Trigonal PbHg2MgTe4 from first principles

This crystal was derived from PbHg2ZnS4 (R3m; itself made from HgZnS2 by substitution) by replacing S by Te, then replacing Zn by Mg.

Method
We optimised the atoms and lattice with plane-wave HSE06 in VASP, keeping the symmetry. For comparison we relaxed it with r2SCAN (VASP) and the machine-learned potential PET-OMAD-S+D3(BJ).

Computing times, on virtual CPUs of a shared Intel Xeon server
Method | k-points | One run
HSE06 (VASP) | 4×4×4 | 10 min on 16 CPUs
r2SCAN (VASP) | 6×6×6 | 3.6 min on 4 CPUs
LAK (VASP) | 6×6×6 | 38 min on 2 CPUs
Hartree-Fock (VASP) | 3×3×3 | 5.6 min on 6 CPUs
PET-OMAD-S+D3(BJ) | n/a | under 1 s on 1 CPU
One run is the wall time to compute the 8-atom cell from scratch, at fixed geometry with those k-points, plus any analysis of its bands, orbitals and charges, which differs between methods. Semilocal runs correct the energies, forces and stresses of HSE06 (VASP) for a coarse k-mesh, and a single run's time leaves them out.

A machine-learned potential finds that this structure, once disturbed, distorts and gains at least 39 meV per atom. Spin-orbit coupling is left out of the properties listed below, though the crystal holds Hg, Pb and Te. The HSE06 k-mesh is coarse, which can put its gap about 0.05 eV off.

Structure
data_PbHg2MgTe4
_symmetry_space_group_name_H-M 'R3m'
_symmetry_Int_Tables_number 160
_cell_length_a 4.65
_cell_length_b 4.65
_cell_length_c 48.4
_cell_angle_alpha 90
_cell_angle_beta 90
_cell_angle_gamma 120
loop_
_atom_site_label
_atom_site_fract_x
_atom_site_fract_y
_atom_site_fract_z
Te1 0 0 0.9332
Te2 0 0 0.6792
Te3 0 0 0.4468
Te4 0 0 0.1915
Mg1 0 0 0.2504
Hg1 0 0 0.9931
Hg2 0 0 0.5069
Pb1 0 0 0.749

Properties
Property | HSE06 | r2SCAN | PET-OMAD-S+D3(BJ)
Band gap (eV) | 0.83 | 0.47 | n/a
Formation energy (eV/atom) | −0.440 | −0.409 | −0.188
Volume per atom (Å³) | 37.77 | 37.85 | 35.58
Harmonic-mean electron mass (m_e) | n/a | 0.106 | n/a
Harmonic-mean hole mass (m_e) | n/a | 0.20 | n/a

In HSE06 the gap is direct; the valence edge is mainly Te p. Hartree-Fock typically makes a semiconductor's gap 5.9 eV too wide. Hartree-Fock in the program VASP disagrees on the band gap, giving 6.02 eV.

Stability
At 0 K, PET-OMAD-S+D3(BJ) finds a vibration that is very soft or unstable.